Y8InGa3O2 (Pm)

Y8InGa3O2 was built from Y4In2O (P21/m) by replacing 75% of the In by Ga in an ordered pattern.

We optimised the atoms and lattice with plane-wave r2SCAN in VASP, keeping the symmetry. For comparison we relaxed it with PBEsol (VASP) and the machine-learned potential SevenNet-l3i5.

Computing times, on virtual CPUs of a shared AMD EPYC server
Method | k-points | One run
r2SCAN (VASP) | 5×5×4 | 3.2 min on 16 CPUs
PBEsol (VASP) | 5×5×4 | 3.7 min on 8 CPUs
SevenNet-l3i5 | n/a | under 1 s on 1 CPU
One run is the wall time to compute the 14-atom cell from scratch, at fixed geometry with those k-points, plus any analysis of its bands, orbitals and charges, which differs between methods.

The density of states is a broadened average over interpolated bands, and can be 20% or more from the value at the Fermi level itself.

data_Y8InGa3O2
_symmetry_space_group_name_H-M 'Pm'
_symmetry_Int_Tables_number 6
_cell_length_a 6.44
_cell_length_b 6.79
_cell_length_c 8.446
_cell_angle_alpha 90
_cell_angle_beta 108.91
_cell_angle_gamma 90
loop_
_atom_site_label
_atom_site_fract_x
_atom_site_fract_y
_atom_site_fract_z
O1 0.274 0 0.2008
O2 0.7251 0.5 0.799
Y1 0.06 0 0.3592
Y2 0.9311 0.5 0.6306
Y3 0.1039 0 0.9299
Y4 0.884 0.5 0.0728
Y5 0.4941 0.251 0.7308
Y6 0.5151 0.242 0.2722
Ga1 0.6968 0 0.0341
In1 0.2999 0.5 0.9664
Ga2 0.7748 0 0.5747
Ga3 0.2319 0.5 0.4264

Property | r2SCAN | PBEsol | SevenNet-l3i5
Formation energy (eV/atom) | −1.343 | −1.219 | −1.140
Volume per atom (Å³) | 24.95 | 24.04 | 25.63
Density of states within 0.4 eV of E_F (states/eV per atom) | 0.53 | 0.66 | n/a

It has no band gap in r2SCAN.

Its r2SCAN energy of mixing from Y4In2O and Y4Ga2O in the P21/m structure is +14 meV/atom.